Crystal record: Na2LaNdO4 (I-4m2)

The starting structure is that of NaNdO2 (I4_1/amd), with half of the Nd replaced by La in one ordered arrangement. The last PBEsol run on this cell left a force of 0.09 eV/Å, so it isn't at rest in the electronic state that this run found.

PBEsol: plane-wave DFT (VASP), gave the structure
MACE-MPA-0: machine-learned potential, relaxed for itself

Computing times, on virtual CPUs of a shared server
Method | k-points | One run
PBEsol (VASP) | 6×6×6 | 3.6 min on 8 CPUs
MACE-MPA-0 | n/a | 1 s on 1 CPU
One run is the wall time to compute the 8-atom cell from scratch, at fixed geometry with those k-points, plus any analysis of its bands, orbitals and charges, which differs between methods.

PBEsol often misses the gap of magnetic compounds like this one. PBEsol: Without U the 4f levels lie too near the Fermi level. The spins were started parallel, and another order may lie lower. A review of the runs doubts the band gap and formation energy from PBEsol (VASP), as the run may have ended in a false, metastable or unconverged electronic or spin state. A review of the runs doubts the band gap from PBEsol (VASP), as the cell may not be fully relaxed.

Formation energy (eV/atom): PBEsol gives −2.693, MACE-MPA-0 gives −2.810
Spin moment per atom (μB): PBEsol gives 0.38
Volume per atom (Å³): PBEsol gives 15.49, MACE-MPA-0 gives 16.21
Bulk modulus (GPa): MACE-MPA-0 gives 87

It has no band gap in PBEsol.

At 0 K, MACE-MPA-0 finds no imaginary vibration in a supercell of 64 atoms.

Tetragonal, I-4m2 (No. 119), with a = 4.725 Å, c = 11.099 Å
O 4e (0, 0, 0.2207), 4f (0, 1/2, 0.0380)
Na 2d (1/2, 0, 1/4), 2b (0, 0, 1/2)
La 2a (0, 0, 0)
Nd 2c (0, 1/2, 1/4)

Na has 4 O at 2.38 to 2.40 Å; La has 6 O at 2.40 to 2.45 Å; Nd has 6 O at 2.35 to 2.38 Å.